Hexagonal BaFeNiAl9 from first principles

BaFeNiAl9 was modelled from BaFe2Al9 (P6/mmm) by replacing 50% of the Fe by Ni in an ordered pattern.

Method
PBEsol: plane-wave DFT (VASP), gave the structure
PET-OMat-S: machine-learned potential, relaxed for itself
r2SCAN: meta-GGA DFT (VASP), at the PBEsol geometry

Computing times, on virtual CPUs of a shared server
Method | k-points | One run
PBEsol (VASP) | 5×5×9 | 3.4 min on 1 CPU
r2SCAN (VASP) | 5×5×9 | 12 min on 1 CPU
PET-OMat-S | n/a | under 1 s on 1 CPU
One run is the wall time to compute the 12-atom cell from scratch, at fixed geometry with those k-points, plus any analysis of its bands, orbitals and charges, which differs between methods.

The density of states is a broadened average over interpolated bands, and can be 20% or more from the value at the Fermi level itself. The properties listed below are for a state with no moment on Fe or Ni.

Properties
Property | Method and value
Formation energy (eV/atom) | PBEsol gives −0.389, PET-OMat-S gives −0.372
Volume per atom (Å³) | PBEsol gives 17.71, PET-OMat-S gives 18.22
Bulk modulus (GPa) | PET-OMat-S gives 80
Density of states within 0.4 eV of E_F (states/eV per atom) | PBEsol gives 0.27, r2SCAN gives 0.23

It has no band gap in PBEsol, and the states at the Fermi level are mainly Fe d and Al p.

Stability
At 0 K, PET-OMat-S finds no imaginary vibration in a supercell of 24 atoms. Its PBEsol energy of mixing from BaFe2Al9 and BaNi2Al9 in the P6/mmm structure is −28 meV/atom.

Structure
{"space_group": "P-6m2 (No. 187)", "abc_angstrom": [7.894, 7.894, 3.939], "angles": [90, 90, 120], "sites": [["Al", "3j", 0.0021, 0.501, 0], ["Al", "3k", 0.2174, 0.4348, 0.5], ["Al", "3k", 0.4267, 0.2133, 0.5], ["Ni", "1e", 0.6667, 0.3333, 0], ["Fe", "1c", 0.3333, 0.6667, 0], ["Ba", "1a", 0, 0, 0]]}